Relaxed structures: Sr2MoO4

Hydrostatic pressure was applied to Sr2MoO4. The atoms and the lattice relaxed at each pressure.

Sr2MoO4 (I4/mmm), unstable to distortion according to a learned potential, relaxed in LAK (VASP):
{"group": "I4/mmm", "cell": {"a": 3.925, "c": 13.137}, "sites": [["Mo", "2a", 0, 0, 0], ["O", "4c", 0, 0.5, 0], ["O", "4e", 0, 0, 0.1635], ["Sr", "4e", 0, 0, 0.3501]]}

Sr2MoO4 (I4/mmm), unstable to distortion according to a learned potential, relaxed in LDA (SIESTA):
{"group": "I4/mmm", "cell": {"a": 3.854, "c": 12.722}, "sites": [["Mo", "2a", 0, 0, 0], ["O", "4c", 0, 0.5, 0], ["O", "4e", 0, 0, 0.1637], ["Sr", "4e", 0, 0, 0.351]]}

Sr2MoO4 (I4/mmm), at 2 GPa, relaxed in PBEsol (VASP):
{"group": "I4/mmm", "cell": {"a": 3.864, "c": 12.779}, "sites": [["Mo", "2a", 0, 0, 0], ["O", "4c", 0, 0.5, 0], ["O", "4e", 0, 0, 0.1638], ["Sr", "4e", 0, 0, 0.351]]}

Sr2MoO4 (I4/mmm), at 2 GPa, relaxed in LAK (VASP):
{"group": "I4/mmm", "cell": {"a": 3.909, "c": 13.064}, "sites": [["Mo", "2a", 0, 0, 0], ["O", "4c", 0, 0.5, 0], ["O", "4e", 0, 0, 0.1638], ["Sr", "4e", 0, 0, 0.3501]]}

Sr2MoO4 (I4/mmm), at 2 GPa, relaxed in LDA (SIESTA):
{"group": "I4/mmm", "cell": {"a": 3.841, "c": 12.66}, "sites": [["Mo", "2a", 0, 0, 0], ["O", "4c", 0, 0.5, 0], ["O", "4e", 0, 0, 0.164], ["Sr", "4e", 0, 0, 0.351]]}

Sr2MoO4 (I4/mmm), at 4 GPa, relaxed in PBEsol (VASP):
{"group": "I4/mmm", "cell": {"a": 3.85, "c": 12.717}, "sites": [["Mo", "2a", 0, 0, 0], ["O", "4c", 0, 0.5, 0], ["O", "4e", 0, 0, 0.1642], ["Sr", "4e", 0, 0, 0.351]]}

Sr2MoO4 (I4/mmm), at 4 GPa, relaxed in LAK (VASP):
{"group": "I4/mmm", "cell": {"a": 3.894, "c": 12.995}, "sites": [["Mo", "2a", 0, 0, 0], ["O", "4c", 0, 0.5, 0], ["O", "4e", 0, 0, 0.1641], ["Sr", "4e", 0, 0, 0.3501]]}

Sr2MoO4 (I4/mmm), at 4 GPa, relaxed in LDA (SIESTA):
{"group": "I4/mmm", "cell": {"a": 3.828, "c": 12.602}, "sites": [["Mo", "2a", 0, 0, 0], ["O", "4c", 0, 0.5, 0], ["O", "4e", 0, 0, 0.1643], ["Sr", "4e", 0, 0, 0.3511]]}

Sr2MoO4 (I4/mmm), at 6 GPa, relaxed in PBEsol (VASP):
{"group": "I4/mmm", "cell": {"a": 3.837, "c": 12.657}, "sites": [["Mo", "2a", 0, 0, 0], ["O", "4c", 0, 0.5, 0], ["O", "4e", 0, 0, 0.1645], ["Sr", "4e", 0, 0, 0.3511]]}

Sr2MoO4 (I4/mmm), at 6 GPa, relaxed in LAK (VASP):
{"group": "I4/mmm", "cell": {"a": 3.881, "c": 12.93}, "sites": [["Mo", "2a", 0, 0, 0], ["O", "4c", 0, 0.5, 0], ["O", "4e", 0, 0, 0.1644], ["Sr", "4e", 0, 0, 0.3502]]}

Sr2MoO4 (I4/mmm), at 6 GPa, relaxed in LDA (SIESTA):
{"group": "I4/mmm", "cell": {"a": 3.816, "c": 12.547}, "sites": [["Mo", "2a", 0, 0, 0], ["O", "4c", 0, 0.5, 0], ["O", "4e", 0, 0, 0.1646], ["Sr", "4e", 0, 0, 0.3511]]}
